Relaxed structures: Bi2Se3

In a sheet of Bi2Se3, every Se atom was replaced by S or Te. Each began in the structure of Bi2Se3, and the atoms and the in-plane lattice relaxed within its symmetry.

A sheet of Bi2Se3, relaxed in r2SCAN (VASP):
5
Lattice="4.1556 0 0 -2.0778 3.5989 0 0 0 20.0306" pbc="T T F"
Se 2.078 1.2 6.518
Bi 0 2.399 8.068
Se 0 0 10.015
Bi 2.078 1.2 11.963
Se 0 2.399 13.513

A sheet of Bi2Se3, relaxed in LAK (VASP):
5
Lattice="4.2422 0 0 -2.1211 3.6739 0 0 0 20.0306" pbc="T T F"
Se 2.121 1.225 6.487
Bi 0 2.449 8.021
Se 0 0 10.015
Bi 2.121 1.225 12.009
Se 0 2.449 13.544

A sheet of Bi2S3, relaxed in r2SCAN (VASP):
5
Lattice="4.0277 0 0 -2.0138 3.4881 0 0 0 19.7309" pbc="T T F"
S 2.014 1.163 6.562
Bi 0 2.325 7.99
S 0 0 9.865
Bi 2.014 1.163 11.74
S 0 2.325 13.169

A sheet of Bi2S3, relaxed in LDA (VASP):
5
Lattice="3.9601 0 0 -1.9801 3.4296 0 0 0 19.7309" pbc="T T F"
S 1.98 1.143 6.58
Bi 0 2.286 8.022
S 0 0 9.865
Bi 1.98 1.143 11.708
S 0 2.286 13.151

A sheet of Bi2S3, relaxed in LAK (VASP):
5
Lattice="4.1022 0 0 -2.0511 3.5526 0 0 0 19.7309" pbc="T T F"
S 2.051 1.184 6.556
Bi 0 2.368 7.955
S 0 0 9.865
Bi 2.051 1.184 11.775
S 0 2.368 13.175

A sheet of Bi2Te3, relaxed in r2SCAN (VASP):
5
Lattice="4.4051 0 0 -2.2025 3.8149 0 0 0 20.6088" pbc="T T F"
Te 2.203 1.272 6.535
Bi 0 2.543 8.245
Te 0 0 10.304
Bi 2.203 1.272 12.364
Te 0 2.543 14.074

A sheet of Bi2Te3, relaxed in LDA (VASP):
5
Lattice="4.3152 0 0 -2.1576 3.737 0 0 0 20.6088" pbc="T T F"
Te 2.158 1.246 6.566
Bi 0 2.491 8.284
Te 0 0 10.304
Bi 2.158 1.246 12.325
Te 0 2.491 14.043

A sheet of Bi2Te3, relaxed in LAK (VASP):
5
Lattice="4.5109 0 0 -2.2555 3.9066 0 0 0 20.6088" pbc="T T F"
Te 2.255 1.302 6.478
Bi 0 2.604 8.187
Te 0 0 10.304
Bi 2.255 1.302 12.422
Te 0 2.604 14.131

A sheet of Bi2S3, held on the lattice of Bi2Se3, relaxed in r2SCAN (VASP):
5
Lattice="4.1559 0 0 -2.078 3.5991 0 0 0 20.0306" pbc="T T F"
S 2.078 1.2 6.833
Bi 0 2.399 8.188
S 0 0 10.015
Bi 2.078 1.2 11.842
S 0 2.399 13.198

A sheet of Bi2S3, held on the lattice of Bi2Se3, relaxed in LDA (VASP):
5
Lattice="4.0824 0 0 -2.0412 3.5355 0 0 0 20.0306" pbc="T T F"
S 2.041 1.178 6.851
Bi 0 2.357 8.222
S 0 0 10.015
Bi 2.041 1.178 11.808
S 0 2.357 13.18

A sheet of Bi2S3, held on the lattice of Bi2Se3, relaxed in LAK (VASP):
5
Lattice="4.2421 0 0 -2.121 3.6737 0 0 0 20.0306" pbc="T T F"
S 2.121 1.225 6.834
Bi 0 2.449 8.152
S 0 0 10.015
Bi 2.121 1.225 11.879
S 0 2.449 13.197
